Relaxed structures: La2NiGa10

In La2NiGa10, every Ni atom was replaced by Co, Ru or Pt. Each began in the structure of La2NiGa10, and the atoms and the lattice relaxed within its symmetry.

La2NiGa10 (I4/mmm), relaxed in SOGGA (VASP):
{"group": "I4/mmm", "cell": {"a": 4.281, "c": 25.882}, "sites": [["Ga", "4d", 0, 0.5, 0.25], ["Ga", "4e", 0, 0, 0.3034], ["Ga", "4e", 0, 0, 0.3964], ["Ga", "8g", 0, 0.5, 0.0487], ["La", "4e", 0, 0, 0.1442], ["Ni", "2a", 0, 0, 0]]}

La2CoGa10 (I4/mmm), relaxed in PBEsol (VASP):
{"group": "I4/mmm", "cell": {"a": 4.256, "c": 26.462}, "sites": [["Co", "2a", 0, 0, 0], ["Ga", "4d", 0, 0.5, 0.25], ["Ga", "4e", 0, 0, 0.3046], ["Ga", "4e", 0, 0, 0.396], ["Ga", "8g", 0, 0.5, 0.0476], ["La", "4e", 0, 0, 0.1419]]}

La2CoGa10 (I4/mmm), relaxed in SOGGA (VASP):
{"group": "I4/mmm", "cell": {"a": 4.234, "c": 26.394}, "sites": [["Co", "2a", 0, 0, 0], ["Ga", "4d", 0, 0.5, 0.25], ["Ga", "4e", 0, 0, 0.3047], ["Ga", "4e", 0, 0, 0.396], ["Ga", "8g", 0, 0.5, 0.0476], ["La", "4e", 0, 0, 0.1423]]}

La2RuGa10 (I4/mmm), relaxed in PBEsol (VASP):
{"group": "I4/mmm", "cell": {"a": 4.292, "c": 26.88}, "sites": [["Ga", "4d", 0, 0.5, 0.25], ["Ga", "4e", 0, 0, 0.3035], ["Ga", "4e", 0, 0, 0.3935], ["Ga", "8g", 0, 0.5, 0.0495], ["La", "4e", 0, 0, 0.1431], ["Ru", "2a", 0, 0, 0]]}

La2RuGa10 (I4/mmm), relaxed in SOGGA (VASP):
{"group": "I4/mmm", "cell": {"a": 4.272, "c": 26.788}, "sites": [["Ga", "4d", 0, 0.5, 0.25], ["Ga", "4e", 0, 0, 0.3036], ["Ga", "4e", 0, 0, 0.3935], ["Ga", "8g", 0, 0.5, 0.0497], ["La", "4e", 0, 0, 0.1436], ["Ru", "2a", 0, 0, 0]]}

La2PtGa10 (I4/mmm), relaxed in PBEsol (VASP):
{"group": "I4/mmm", "cell": {"a": 4.376, "c": 25.98}, "sites": [["Ga", "4d", 0, 0.5, 0.25], ["Ga", "4e", 0, 0, 0.3021], ["Ga", "4e", 0, 0, 0.3951], ["Ga", "8g", 0, 0.5, 0.0515], ["La", "4e", 0, 0, 0.1446], ["Pt", "2a", 0, 0, 0]]}

La2PtGa10 (I4/mmm), relaxed in SOGGA (VASP):
{"group": "I4/mmm", "cell": {"a": 4.353, "c": 25.915}, "sites": [["Ga", "4d", 0, 0.5, 0.25], ["Ga", "4e", 0, 0, 0.3021], ["Ga", "4e", 0, 0, 0.395], ["Ga", "8g", 0, 0.5, 0.0516], ["La", "4e", 0, 0, 0.145], ["Pt", "2a", 0, 0, 0]]}
